Relaxed structures: SnGe2SiO8

One point defect at a time was put into SnGe2SiO8: O vacancy (next to 2 Ge and 1 Sn); O vacancy (next to 2 Ge and 1 Si); Sn-on-Ge antisite. The perfect cell has 36 atoms. Its lattice was held, and the atoms relaxed.

A neutral O vacancy (next to 2 Ge and 1 Sn) in SnGe2SiO8 (C2/m), 36-atom cell, relaxed in LDA:
35
Lattice="-1.9321 4.7973 -4.4385 5.2967 -0.0419 -4.4385 -3.1769 -4.8809 -4.4385" pbc="T T T"
Sn -0.155 0.133 -10.747
O 1.779 0.773 -10.279
O -0.073 -1.878 -10.207
Ge -0.805 2.265 -8.961
Ge 1.149 -2.506 -8.916
Ge -2.684 -0.127 -8.745
O 1.176 -0.769 -8.219
O -4.178 -0.794 -8.047
O -2.295 1.52 -7.994
O -0.341 -3.269 -7.909
O 2.856 1.59 -7.909
O 2.333 -3.09 -7.563
O -1.478 -0.939 -7.555
O 0.325 1.746 -7.528
O 1.722 3.907 -7.497
Si -1.512 -2.491 -6.674
Si 3.701 -2.48 -6.666
Si 1.753 2.368 -6.671
Sn 0.115 -0.052 -6.637
O -1.493 -4.048 -5.807
O -0.093 -1.893 -5.837
O 1.706 0.842 -5.786
O -2.093 2.935 -5.836
O -2.635 -1.729 -5.42
O 2.618 -1.703 -5.439
O 0.517 3.151 -5.358
O 4.25 0.671 -5.193
O -0.986 0.681 -5.124
Ge -2.545 -0.049 -4.478
Ge 2.712 -0.046 -4.442
Ge -0.98 2.408 -4.384
O 1.134 -0.798 -3.809
O -1.539 -0.929 -3.128
O 0.27 1.775 -3.086
Sn 0.072 -0.057 -2.262

A neutral O vacancy (next to 2 Ge and 1 Si) in SnGe2SiO8 (C2/m), 36-atom cell, relaxed in LDA:
35
Lattice="-1.9321 4.7973 -4.4385 5.2967 -0.0419 -4.4385 -3.1769 -4.8809 -4.4385" pbc="T T T"
Sn 0.102 -0.089 -11.103
Si 1.767 2.286 -11.082
O -0.108 -1.881 -10.23
O 1.758 0.729 -10.204
O -0.94 0.614 -9.533
Ge 1.461 -2.43 -9.15
Ge -0.875 2.329 -8.867
Ge -2.505 -0.077 -8.844
Ge 2.651 0.053 -8.713
O -4.079 -0.777 -8.184
O 1.154 -0.745 -8.094
O -0.313 -3.306 -7.994
O -2.376 1.565 -7.887
O 2.846 1.66 -7.87
O 2.323 -3.104 -7.495
O 0.263 1.78 -7.479
O 1.68 3.91 -7.522
O -1.568 -0.992 -7.445
Si -1.32 -2.634 -6.887
Sn 0.032 -0.055 -6.601
Si 1.678 2.393 -6.623
O -1.54 -4.004 -5.811
O -0.178 -1.915 -5.783
O 1.665 0.84 -5.787
O -2.106 2.933 -5.804
O 2.563 -1.746 -5.4
O 0.551 3.143 -5.377
O 4.245 0.616 -5.204
O -1.029 0.667 -5.056
Ge 2.705 -0.042 -4.493
Ge -0.929 2.401 -4.43
O 1.098 -0.739 -3.799
O -1.576 -0.935 -3.109
O 0.26 1.816 -3.053
Sn 0.046 -0.051 -2.247

A neutral Sn-on-Ge antisite in SnGe2SiO8 (C2/m), 36-atom cell, relaxed in LDA:
36
Lattice="-1.9321 4.7973 -4.4385 5.2967 -0.0419 -4.4385 -3.1769 -4.8809 -4.4385" pbc="T T T"
Sn 0.137 -0.079 -11.082
O -0.007 -1.94 -10.293
O 1.748 0.794 -10.247
O -0.893 0.633 -9.53
Ge 1.113 -2.518 -8.898
Ge 2.71 -0.128 -8.899
Ge -2.46 -0.04 -8.856
Ge -0.863 2.35 -8.856
O 1.143 -0.801 -8.224
O -4.023 -0.657 -8.158
O -0.366 -3.255 -7.924
O 2.759 1.513 -7.889
O -2.385 1.62 -7.928
O 1.773 3.877 -7.567
O 2.259 -3.06 -7.512
O -1.498 -0.961 -7.507
O 0.257 1.772 -7.462
Si 3.67 -2.468 -6.687
Sn 0.114 -0.088 -6.672
Si 1.714 2.357 -6.658
Si -1.487 -2.497 -6.628
O -2.174 2.979 -5.858
O -1.508 -4.035 -5.794
O -0.077 -1.905 -5.803
O 1.654 0.837 -5.748
O -2.662 -1.746 -5.388
O 2.549 -1.709 -5.392
O 0.668 3.201 -5.427
O -1.023 0.531 -5.157
O 4.235 0.66 -5.149
Ge 2.68 -0.042 -4.439
Sn -0.935 2.378 -4.439
O 1.124 -0.743 -3.728
O -1.606 -0.888 -3.083
O 0.304 1.776 -3.019
Sn 0.031 -0.021 -2.219
